Relaxed structures: AgZnVO4

In AgZnVO4, every V atom was replaced by Nb or Ta. Each began in the structure of AgZnVO4, and the atoms and the lattice relaxed within its symmetry.

AgZnVO4 (I-4), relaxed in HSE06 (VASP):
{"group": "I-4", "cell": {"a": 5.177, "c": 8.205}, "sites": [["Ag", "2a", 0, 0, 0], ["O", "8g", 0.152, 0.2777, 0.6302], ["V", "2d", 0, 0.5, 0.75], ["Zn", "2b", 0, 0, 0.5]]}

AgZnVO4 (I-4), relaxed in r2SCAN (VASP):
{"group": "I-4", "cell": {"a": 5.114, "c": 8.183}, "sites": [["Ag", "2a", 0, 0, 0], ["O", "8g", 0.1595, 0.2744, 0.6296], ["V", "2d", 0, 0.5, 0.75], ["Zn", "2b", 0, 0, 0.5]]}

AgZnVO4 (I-4), relaxed in MS-B86bl (VASP):
{"group": "I-4", "cell": {"a": 5.196, "c": 8.292}, "sites": [["Ag", "2a", 0, 0, 0], ["O", "8g", 0.1556, 0.2759, 0.6295], ["V", "2d", 0, 0.5, 0.75], ["Zn", "2b", 0, 0, 0.5]]}

AgZnNbO4 (I-4), relaxed in PBEsol (Quantum ESPRESSO):
{"group": "I-4", "cell": {"a": 5.098, "c": 8.667}, "sites": [["Ag", "2a", 0, 0, 0], ["Nb", "2d", 0, 0.5, 0.75], ["O", "8g", 0.1754, 0.2623, 0.625], ["Zn", "2b", 0, 0, 0.5]]}

AgZnNbO4 (I-4), relaxed in r2SCAN (VASP):
{"group": "I-4", "cell": {"a": 5.152, "c": 8.689}, "sites": [["Ag", "2a", 0, 0, 0], ["Nb", "2d", 0, 0.5, 0.75], ["O", "8g", 0.1703, 0.2627, 0.6251], ["Zn", "2b", 0, 0, 0.5]]}

AgZnNbO4 (I-4), relaxed in MS-B86bl (VASP):
{"group": "I-4", "cell": {"a": 5.251, "c": 8.723}, "sites": [["Ag", "2a", 0, 0, 0], ["Nb", "2d", 0, 0.5, 0.75], ["O", "8g", 0.1647, 0.2657, 0.625], ["Zn", "2b", 0, 0, 0.5]]}

AgZnTaO4 (I-4), relaxed in PBEsol (Quantum ESPRESSO):
{"group": "I-4", "cell": {"a": 5.114, "c": 8.66}, "sites": [["Ag", "2a", 0, 0, 0], ["O", "8g", 0.1755, 0.2613, 0.625], ["Ta", "2d", 0, 0.5, 0.75], ["Zn", "2b", 0, 0, 0.5]]}

AgZnTaO4 (I-4), relaxed in r2SCAN (VASP):
{"group": "I-4", "cell": {"a": 5.168, "c": 8.684}, "sites": [["Ag", "2a", 0, 0, 0], ["O", "8g", 0.1701, 0.2619, 0.625], ["Ta", "2d", 0, 0.5, 0.75], ["Zn", "2b", 0, 0, 0.5]]}

AgZnTaO4 (I-4), relaxed in MS-B86bl (VASP):
{"group": "I-4", "cell": {"a": 5.271, "c": 8.705}, "sites": [["Ag", "2a", 0, 0, 0], ["O", "8g", 0.1647, 0.2649, 0.6248], ["Ta", "2d", 0, 0.5, 0.75], ["Zn", "2b", 0, 0, 0.5]]}

AgZnNbO4 (I-4), held on the lattice of AgZnVO4, relaxed in HSE06 (VASP):
{"group": "I-4", "cell": {"a": 5.179, "c": 8.203}, "sites": [["Ag", "2a", 0, 0, 0], ["Nb", "2d", 0, 0.5, 0.75], ["O", "8g", 0.1748, 0.264, 0.6248], ["Zn", "2b", 0, 0, 0.5]]}

AgZnNbO4 (I-4), held on the lattice of AgZnVO4, relaxed in PBEsol (Quantum ESPRESSO):
{"group": "I-4", "cell": {"a": 5.055, "c": 8.186}, "sites": [["Ag", "2a", 0, 0, 0], ["Nb", "2d", 0, 0.5, 0.75], ["O", "8g", 0.1871, 0.2571, 0.6267], ["Zn", "2b", 0, 0, 0.5]]}

AgZnNbO4 (I-4), held on the lattice of AgZnVO4, relaxed in r2SCAN (VASP):
{"group": "I-4", "cell": {"a": 5.115, "c": 8.178}, "sites": [["Ag", "2a", 0, 0, 0], ["Nb", "2d", 0, 0.5, 0.75], ["O", "8g", 0.1819, 0.2586, 0.626], ["Zn", "2b", 0, 0, 0.5]]}

AgZnNbO4 (I-4), held on the lattice of AgZnVO4, relaxed in MS-B86bl (VASP):
{"group": "I-4", "cell": {"a": 5.196, "c": 8.292}, "sites": [["Ag", "2a", 0, 0, 0], ["Nb", "2d", 0, 0.5, 0.75], ["O", "8g", 0.176, 0.2628, 0.6251], ["Zn", "2b", 0, 0, 0.5]]}
